Crystal record: Sc6AlGaO2 (Fmmm)

This crystal was derived from Sc3GaO (Pm-3m; itself a constructed crystal) by relaxing it anew from a structure of space group Pmmm, then replacing 50% of the Ga by Al in an ordered pattern.

How was it computed?
Structure relaxed by r2SCAN in a DFT program. Relaxed separately: the hybrid HSE06 and PBEsol.

Computing times, on virtual CPUs of a shared AMD EPYC server
Method | k-points | One run
r2SCAN | 7×7×7 | 78 s on 1 CPU
PBEsol | 7×7×7 | 60 s on 1 CPU
r2SCAN (second run) | 7×7×7 | 58 s on 1 CPU
HSE06 | 7×7×7 | 74 s on 8 CPUs
HSE03 | 7×7×7 | 64 s on 8 CPUs
One run is the wall time to compute the 10-atom cell from scratch, at fixed geometry with those k-points, plus any analysis of its bands, orbitals and charges, which differs between methods.

HSE06 tends to make a metal's bands too wide and its moments too large, so a GGA is often nearer to measurement. The density of states is a broadened average over interpolated bands, and can be 20% or more from the value at the Fermi level itself.

Where are the atoms?
data_Sc6AlGaO2
_symmetry_space_group_name_H-M 'Fmmm'
_symmetry_Int_Tables_number 69
_cell_length_a 6.566
_cell_length_b 8.47
_cell_length_c 12.203
_cell_angle_alpha 90
_cell_angle_beta 90
_cell_angle_gamma 90
loop_
_atom_site_label
_atom_site_fract_x
_atom_site_fract_y
_atom_site_fract_z
O1 0 0.25 0.25
Sc1 0 0 0.2514
Sc2 0.25 0.25 0.1245
Al1 0 0 0
Ga1 0 0 0.5

What does the calculation predict?
Property | Method and value
Formation energy (eV/atom) | r2SCAN gives −1.528, HSE06 gives −1.460, PBEsol gives −1.480
Volume per atom (Å³) | r2SCAN gives 16.97, HSE06 gives 17.00, PBEsol gives 16.53
Bulk modulus (GPa) | r2SCAN gives 98, HSE06 gives 99, PBEsol gives 98
Density of states within 0.4 eV of E_F (states/eV per atom) | r2SCAN gives 0.53, HSE06 gives 0.40, PBEsol gives 0.58
Shear modulus (GPa) | r2SCAN gives 41, PBEsol gives 47

It has no band gap in r2SCAN, and the states at the Fermi level are mainly Sc d. It has none in HSE06 or HSE03 either.

What is known of its stability?
At 0 K, PBEsol finds no imaginary vibration at the zone centre, though the machine-learned potential SevenNet-l3i5 finds it unstable, with imaginary vibration in a supercell of 80 atoms (down to 58i cm⁻¹).